Orthorhombic Ba6Au3AsP2 from first principles

Ba6Au3AsP2 was modelled from Ba2AuP (Fm-3m) by replacing 33.3% of the P by As in an ordered pattern.

r2SCAN: meta-GGA DFT (VASP), gave the structure
HSE06: hybrid DFT (VASP), at the r2SCAN geometry
PBEsol: plane-wave DFT (VASP), relaxed for itself

Computing times, on virtual CPUs of a shared Intel Xeon server
Method | k-points | One run
r2SCAN (VASP) | 5×5×5 | not given
r2SCAN (GPAW) | 5×5×5 | 28 min on 8 CPUs
PBEsol (VASP) | 5×5×5 | not given
rSCAN (VASP) | 5×5×5 | not given
HSE06 (VASP) | 3×3×3 | not given
One run is the wall time to compute the 12-atom cell from scratch, at fixed geometry with those k-points, plus any analysis of its bands, orbitals and charges, which differs between methods.

The formation energy's elemental references include orthorhombic P.

The crystal is orthorhombic (Immm). Its primitive cell in POSCAR format:
Ba6Au3AsP2
1.0
0 -3.9541 3.9541
-7.9097 0 0
-3.9549 -3.9548 -7.9089
As P Ba Au
1 2 6 3
Direct
0.6667 0.8333 0.3333
0.9998 0.5002 0.9995
0.3336 0.1664 0.6671
0.8353 0.917 0.6706
0.1667 0.5785 0.3333
0.4981 0.2542 0.9961
0.4981 0.7497 0.9961
0.8353 0.4124 0.6706
0.1667 0.0882 0.3333
0.0025 0.9975 0.005
0.3308 0.6692 0.6617
0.6667 0.3333 0.3333

At 0 K, the machine-learned potential PET-OMat-S+D3(BJ) finds no imaginary vibration in a supercell of 48 atoms.

Property | r2SCAN | HSE06 | PBEsol
Band gap (eV) | 0.87 | 1.00 | 0.54
Formation energy (eV/atom) | −1.090 | n/a | −0.914
Volume per atom (Å³) | 30.92 | n/a | 29.27
Bulk modulus (GPa) | 41 | n/a | 43
Shear modulus (GPa) | 23 | n/a | 25
Debye temperature from elasticity (K) | 193 | n/a | 197

In r2SCAN the gap is indirect; the valence edge is mainly P p, As p and Au s; the conduction edge is mainly Ba d and Au p. The hybrid DD-RSH-CAM in the program VASP has no result, as it needs a permittivity, and no sound one was reached.